Relaxed structures: MoSi2C3

One point defect at a time was put into MoSi2C3: C vacancy (site 2 of 6); Mo vacancy (site 1 of 2). The perfect cell has 48 atoms. Its lattice was held, and the atoms relaxed.

MoSi2C3 (P3m1), relaxed in PBE (VASP):
{"group": "P3m1", "cell": {"a": 3.109, "c": 16.103}, "sites": [["C", "1a", 0, 0, 0.1223], ["C", "1a", 0, 0, 0.6242], ["C", "1b", "1/3", "2/3", 0.31], ["C", "1b", "1/3", "2/3", 0.9361], ["C", "1c", "2/3", "1/3", 0.4668], ["C", "1c", "2/3", "1/3", 0.781], ["Mo", "1a", 0, 0, 0.0005], ["Mo", "1b", "1/3", "2/3", 0.1786], ["Si", "1a", 0, 0, 0.5053], ["Si", "1b", "1/3", "2/3", 0.819], ["Si", "1c", "2/3", "1/3", 0.3476], ["Si", "1c", "2/3", "1/3", 0.6623]]}

A neutral C vacancy (site 2 of 6) in MoSi2C3 (P3m1), 48-atom cell, relaxed in PBE (VASP):
{"group": "P3m1", "cell": {"a": 6.218, "c": 16.103}, "sites": [["C", "1a", 0, 0, 0.8724], ["C", "1b", "1/3", "2/3", 0.2188], ["C", "1b", "1/3", "2/3", 0.5333], ["C", "1c", "2/3", "1/3", 0.0652], ["C", "1c", "2/3", "1/3", 0.6867], ["C", "3d", 0.0031, 0.5016, 0.3765], ["C", "3d", 0.1634, 0.3269, 0.064], ["C", "3d", 0.1665, 0.3331, 0.6888], ["C", "3d", 0.3313, 0.1656, 0.2195], ["C", "3d", 0.334, 0.167, 0.5313], ["C", "3d", 0.5036, 0.0071, 0.8801], ["Mo", "1a", 0, 0, 0.9961], ["Mo", "1c", "2/3", "1/3", 0.8196], ["Mo", "3d", 0.0014, 0.5007, 0.0007], ["Mo", "3d", 0.1706, 0.3411, 0.8223], ["Si", "1a", 0, 0, 0.5024], ["Si", "1b", "1/3", "2/3", 0.3357], ["Si", "1b", "1/3", "2/3", 0.6539], ["Si", "1c", "2/3", "1/3", 0.1803], ["Si", "3d", 0.0026, 0.5013, 0.4951], ["Si", "3d", 0.1668, 0.3336, 0.1794], ["Si", "3d", 0.3319, 0.166, 0.6545], ["Si", "3d", 0.3443, 0.1722, 0.3358]]}

A neutral Mo vacancy (site 1 of 2) in MoSi2C3 (P3m1), 48-atom cell, relaxed in PBE (VASP):
{"group": "P3m1", "cell": {"a": 6.218, "c": 16.103}, "sites": [["C", "1a", 0, 0, 0.0633], ["C", "1a", 0, 0, 0.6844], ["C", "1b", "1/3", "2/3", 0.3758], ["C", "1b", "1/3", "2/3", 0.8706], ["C", "1c", "2/3", "1/3", 0.2186], ["C", "1c", "2/3", "1/3", 0.5343], ["C", "3d", 0.0066, 0.5033, 0.0624], ["C", "3d", 0.1668, 0.3336, 0.2187], ["C", "3d", 0.1673, 0.3346, 0.5341], ["C", "3d", 0.332, 0.166, 0.8778], ["C", "3d", 0.3333, 0.1667, 0.3762], ["C", "3d", 0.5002, 0.0004, 0.6919], ["Mo", "1b", "1/3", "2/3", 0.995], ["Mo", "3d", 0.3308, 0.1654, 0.9989], ["Mo", "3d", 0.506, 0.012, 0.8231], ["Si", "1a", 0, 0, 0.1812], ["Si", "1b", "1/3", "2/3", 0.4952], ["Si", "1c", "2/3", "1/3", 0.3377], ["Si", "1c", "2/3", "1/3", 0.6539], ["Si", "3d", 0.1659, 0.3319, 0.6545], ["Si", "3d", 0.1667, 0.3334, 0.3378], ["Si", "3d", 0.3331, 0.1666, 0.4957], ["Si", "3d", 0.5001, 0.0002, 0.18]]}
